Relaxed structures: Rh2ZnAl

A uniaxial stress strained Rh2ZnAl along [001]. Positive strain is tensile. The atoms and the rest of the lattice relaxed, so that the only stress is the imposed one.

Rh2ZnAl (Fm-3m), relaxed in SOGGA11 (VASP):
{"group": "Fm-3m", "cell": {"a": 6.027}, "sites": [["Al", "4b", 0, 0, 0.5], ["Rh", "8c", 0.25, 0.25, 0.25], ["Zn", "4a", 0, 0, 0]]}

Rh2ZnAl (Fm-3m), relaxed in HISS (our DFT code):
{"group": "Fm-3m", "cell": {"a": 5.931}, "sites": [["Al", "4b", 0, 0, 0.5], ["Rh", "8c", 0.25, 0.25, 0.25], ["Zn", "4a", 0, 0, 0]]}

Rh2ZnAl (Fm-3m), -1% uniaxial strain along [001], relaxed in r2SCAN (our DFT code):
{"group": "I4/mmm", "cell": {"a": 4.225, "c": 5.897}, "sites": [["Al", "2b", 0, 0, 0.5], ["Rh", "4d", 0, 0.5, 0.25], ["Zn", "2a", 0, 0, 0]]}

Rh2ZnAl (Fm-3m), -1% uniaxial strain along [001], relaxed in PBEsol (our DFT code):
{"group": "I4/mmm", "cell": {"a": 4.214, "c": 5.88}, "sites": [["Al", "2b", 0, 0, 0.5], ["Rh", "4d", 0, 0.5, 0.25], ["Zn", "2a", 0, 0, 0]]}

Rh2ZnAl (Fm-3m), -1% uniaxial strain along [001], relaxed in SOGGA11 (VASP):
{"group": "I4/mmm", "cell": {"a": 4.275, "c": 5.967}, "sites": [["Al", "2b", 0, 0, 0.5], ["Rh", "4d", 0, 0.5, 0.25], ["Zn", "2a", 0, 0, 0]]}

Rh2ZnAl (Fm-3m), -1% uniaxial strain along [001], relaxed in HSE06 (our DFT code):
{"group": "I4/mmm", "cell": {"a": 4.223, "c": 5.894}, "sites": [["Al", "2b", 0, 0, 0.5], ["Rh", "4d", 0, 0.5, 0.25], ["Zn", "2a", 0, 0, 0]]}

Rh2ZnAl (Fm-3m), -1% uniaxial strain along [001], relaxed in HISS (our DFT code):
{"group": "I4/mmm", "cell": {"a": 4.207, "c": 5.872}, "sites": [["Al", "2b", 0, 0, 0.5], ["Rh", "4d", 0, 0.5, 0.25], ["Zn", "2a", 0, 0, 0]]}

Rh2ZnAl (Fm-3m), -1% uniaxial strain along [001], relaxed in LDA (SIESTA):
{"group": "I4/mmm", "cell": {"a": 4.183, "c": 5.838}, "sites": [["Al", "2b", 0, 0, 0.5], ["Rh", "4d", 0, 0.5, 0.25], ["Zn", "2a", 0, 0, 0]]}

Rh2ZnAl (Fm-3m), +1% uniaxial strain along [001], relaxed in r2SCAN (our DFT code):
{"group": "I4/mmm", "cell": {"a": 4.199, "c": 6.016}, "sites": [["Al", "2b", 0, 0, 0.5], ["Rh", "4d", 0, 0.5, 0.25], ["Zn", "2a", 0, 0, 0]]}

Rh2ZnAl (Fm-3m), +1% uniaxial strain along [001], relaxed in PBEsol (our DFT code):
{"group": "I4/mmm", "cell": {"a": 4.186, "c": 5.999}, "sites": [["Al", "2b", 0, 0, 0.5], ["Rh", "4d", 0, 0.5, 0.25], ["Zn", "2a", 0, 0, 0]]}

Rh2ZnAl (Fm-3m), +1% uniaxial strain along [001], relaxed in SOGGA11 (VASP):
{"group": "I4/mmm", "cell": {"a": 4.249, "c": 6.088}, "sites": [["Al", "2b", 0, 0, 0.5], ["Rh", "4d", 0, 0.5, 0.25], ["Zn", "2a", 0, 0, 0]]}

Rh2ZnAl (Fm-3m), +1% uniaxial strain along [001], relaxed in HSE06 (our DFT code):
{"group": "I4/mmm", "cell": {"a": 4.197, "c": 6.013}, "sites": [["Al", "2b", 0, 0, 0.5], ["Rh", "4d", 0, 0.5, 0.25], ["Zn", "2a", 0, 0, 0]]}

Rh2ZnAl (Fm-3m), +1% uniaxial strain along [001], relaxed in HISS (our DFT code):
{"group": "I4/mmm", "cell": {"a": 4.181, "c": 5.99}, "sites": [["Al", "2b", 0, 0, 0.5], ["Rh", "4d", 0, 0.5, 0.25], ["Zn", "2a", 0, 0, 0]]}

Rh2ZnAl (Fm-3m), +1% uniaxial strain along [001], relaxed in LDA (SIESTA):
{"group": "I4/mmm", "cell": {"a": 4.155, "c": 5.956}, "sites": [["Al", "2b", 0, 0, 0.5], ["Rh", "4d", 0, 0.5, 0.25], ["Zn", "2a", 0, 0, 0]]}

Rh2ZnAl (Fm-3m), +2% uniaxial strain along [001], relaxed in r2SCAN (our DFT code):
{"group": "I4/mmm", "cell": {"a": 4.186, "c": 6.075}, "sites": [["Al", "2b", 0, 0, 0.5], ["Rh", "4d", 0, 0.5, 0.25], ["Zn", "2a", 0, 0, 0]]}

Rh2ZnAl (Fm-3m), +2% uniaxial strain along [001], relaxed in PBEsol (our DFT code):
{"group": "I4/mmm", "cell": {"a": 4.173, "c": 6.058}, "sites": [["Al", "2b", 0, 0, 0.5], ["Rh", "4d", 0, 0.5, 0.25], ["Zn", "2a", 0, 0, 0]]}

Rh2ZnAl (Fm-3m), +2% uniaxial strain along [001], relaxed in SOGGA11 (VASP):
{"group": "I4/mmm", "cell": {"a": 4.236, "c": 6.148}, "sites": [["Al", "2b", 0, 0, 0.5], ["Rh", "4d", 0, 0.5, 0.25], ["Zn", "2a", 0, 0, 0]]}

Rh2ZnAl (Fm-3m), +2% uniaxial strain along [001], relaxed in LDA (VASP):
{"group": "I4/mmm", "cell": {"a": 4.144, "c": 6.016}, "sites": [["Al", "2b", 0, 0, 0.5], ["Rh", "4d", 0, 0.5, 0.25], ["Zn", "2a", 0, 0, 0]]}

Rh2ZnAl (Fm-3m), +2% uniaxial strain along [001], relaxed in HSE06 (our DFT code):
{"group": "I4/mmm", "cell": {"a": 4.185, "c": 6.073}, "sites": [["Al", "2b", 0, 0, 0.5], ["Rh", "4d", 0, 0.5, 0.25], ["Zn", "2a", 0, 0, 0]]}

Rh2ZnAl (Fm-3m), +2% uniaxial strain along [001], relaxed in HISS (our DFT code):
{"group": "I4/mmm", "cell": {"a": 4.169, "c": 6.05}, "sites": [["Al", "2b", 0, 0, 0.5], ["Rh", "4d", 0, 0.5, 0.25], ["Zn", "2a", 0, 0, 0]]}

Rh2ZnAl (Fm-3m), +2% uniaxial strain along [001], other dimensions held, relaxed in r2SCAN (our DFT code):
{"group": "I4/mmm", "cell": {"a": 4.212, "c": 6.075}, "sites": [["Al", "2b", 0, 0, 0.5], ["Rh", "4d", 0, 0.5, 0.25], ["Zn", "2a", 0, 0, 0]]}

Rh2ZnAl (Fm-3m), +2% uniaxial strain along [001], other dimensions held, relaxed in PBEsol (our DFT code):
{"group": "I4/mmm", "cell": {"a": 4.2, "c": 6.058}, "sites": [["Al", "2b", 0, 0, 0.5], ["Rh", "4d", 0, 0.5, 0.25], ["Zn", "2a", 0, 0, 0]]}

Rh2ZnAl (Fm-3m), +2% uniaxial strain along [001], other dimensions held, relaxed in SOGGA11 (VASP):
{"group": "I4/mmm", "cell": {"a": 4.262, "c": 6.148}, "sites": [["Al", "2b", 0, 0, 0.5], ["Rh", "4d", 0, 0.5, 0.25], ["Zn", "2a", 0, 0, 0]]}

Rh2ZnAl (Fm-3m), +2% uniaxial strain along [001], other dimensions held, relaxed in HSE06 (our DFT code):
{"group": "I4/mmm", "cell": {"a": 4.21, "c": 6.073}, "sites": [["Al", "2b", 0, 0, 0.5], ["Rh", "4d", 0, 0.5, 0.25], ["Zn", "2a", 0, 0, 0]]}

Rh2ZnAl (Fm-3m), +2% uniaxial strain along [001], other dimensions held, relaxed in HISS (our DFT code):
{"group": "I4/mmm", "cell": {"a": 4.194, "c": 6.05}, "sites": [["Al", "2b", 0, 0, 0.5], ["Rh", "4d", 0, 0.5, 0.25], ["Zn", "2a", 0, 0, 0]]}

Rh2ZnAl (Fm-3m), +2% uniaxial strain along [001], other dimensions held, relaxed in LDA (SIESTA):
{"group": "I4/mmm", "cell": {"a": 4.17, "c": 6.015}, "sites": [["Al", "2b", 0, 0, 0.5], ["Rh", "4d", 0, 0.5, 0.25], ["Zn", "2a", 0, 0, 0]]}
